Relaxed structures: ScCuS2

A uniaxial stress strained ScCuS2 along [0001]. Positive strain is tensile. The atoms and the rest of the lattice relaxed, so that the only stress is the imposed one.

ScCuS2 (P3m1), relaxed in LDA (GPAW):
{"group": "P3m1", "cell": {"a": 3.663, "c": 5.849}, "sites": [["Cu", "1b", "1/3", "2/3", 0.3962], ["S", "1b", "1/3", "2/3", 0.7762], ["S", "1c", "2/3", "1/3", 0.2651], ["Sc", "1a", 0, 0, 0.0053]]}

ScCuS2 (P3m1), relaxed in rev-vdW-DF2 (CP2K):
{"group": "P3m1", "cell": {"a": 3.73, "c": 6.016}, "sites": [["Cu", "1b", "1/3", "2/3", 0.4021], ["S", "1b", "1/3", "2/3", 0.7799], ["S", "1c", "2/3", "1/3", 0.2581], ["Sc", "1a", 0, 0, 0.0027]]}

ScCuS2 (P3m1), -0.8% uniaxial strain along [0001], relaxed in PBEsol (VASP):
{"group": "P3m1", "cell": {"a": 3.71, "c": 5.87}, "sites": [["Cu", "1b", "1/3", "2/3", 0.3954], ["S", "1b", "1/3", "2/3", 0.7771], ["S", "1c", "2/3", "1/3", 0.2656], ["Sc", "1a", 0, 0, 0.0047]]}

ScCuS2 (P3m1), -0.8% uniaxial strain along [0001], relaxed in rev-vdW-DF2 (CP2K):
{"group": "P3m1", "cell": {"a": 3.738, "c": 5.968}, "sites": [["Cu", "1b", "1/3", "2/3", 0.4009], ["S", "1b", "1/3", "2/3", 0.7802], ["S", "1c", "2/3", "1/3", 0.2589], ["Sc", "1a", 0, 0, 0.0028]]}

ScCuS2 (P3m1), +0.8% uniaxial strain along [0001], relaxed in PBEsol (VASP):
{"group": "P3m1", "cell": {"a": 3.694, "c": 5.964}, "sites": [["Cu", "1b", "1/3", "2/3", 0.3987], ["S", "1b", "1/3", "2/3", 0.7763], ["S", "1c", "2/3", "1/3", 0.2637], ["Sc", "1a", 0, 0, 0.0041]]}

ScCuS2 (P3m1), +0.8% uniaxial strain along [0001], relaxed in rev-vdW-DF2 (CP2K):
{"group": "P3m1", "cell": {"a": 3.723, "c": 6.064}, "sites": [["Cu", "1b", "1/3", "2/3", 0.4033], ["S", "1b", "1/3", "2/3", 0.7798], ["S", "1c", "2/3", "1/3", 0.2572], ["Sc", "1a", 0, 0, 0.0025]]}

ScCuS2 (P3m1), +1.6% uniaxial strain along [0001], relaxed in PBEsol (VASP):
{"group": "P3m1", "cell": {"a": 3.687, "c": 6.012}, "sites": [["Cu", "1b", "1/3", "2/3", 0.4003], ["S", "1b", "1/3", "2/3", 0.776], ["S", "1c", "2/3", "1/3", 0.2628], ["Sc", "1a", 0, 0, 0.0038]]}

ScCuS2 (P3m1), +1.6% uniaxial strain along [0001], relaxed in LDA (GPAW):
{"group": "P3m1", "cell": {"a": 3.647, "c": 5.943}, "sites": [["Cu", "1b", "1/3", "2/3", 0.3994], ["S", "1b", "1/3", "2/3", 0.7754], ["S", "1c", "2/3", "1/3", 0.2633], ["Sc", "1a", 0, 0, 0.0047]]}

ScCuS2 (P3m1), +1.6% uniaxial strain along [0001], relaxed in rev-vdW-DF2 (CP2K):
{"group": "P3m1", "cell": {"a": 3.715, "c": 6.112}, "sites": [["Cu", "1b", "1/3", "2/3", 0.4051], ["S", "1b", "1/3", "2/3", 0.7795], ["S", "1c", "2/3", "1/3", 0.256], ["Sc", "1a", 0, 0, 0.0022]]}

ScCuS2 (P3m1), +1.6% uniaxial strain along [0001], other dimensions held, relaxed in PBEsol (VASP):
{"group": "P3m1", "cell": {"a": 3.702, "c": 6.012}, "sites": [["Cu", "1b", "1/3", "2/3", 0.3998], ["S", "1b", "1/3", "2/3", 0.7765], ["S", "1c", "2/3", "1/3", 0.2628], ["Sc", "1a", 0, 0, 0.0037]]}

ScCuS2 (P3m1), +1.6% uniaxial strain along [0001], other dimensions held, relaxed in rev-vdW-DF2 (CP2K):
{"group": "P3m1", "cell": {"a": 3.731, "c": 6.112}, "sites": [["Cu", "1b", "1/3", "2/3", 0.4042], ["S", "1b", "1/3", "2/3", 0.7802], ["S", "1c", "2/3", "1/3", 0.2562], ["Sc", "1a", 0, 0, 0.0022]]}
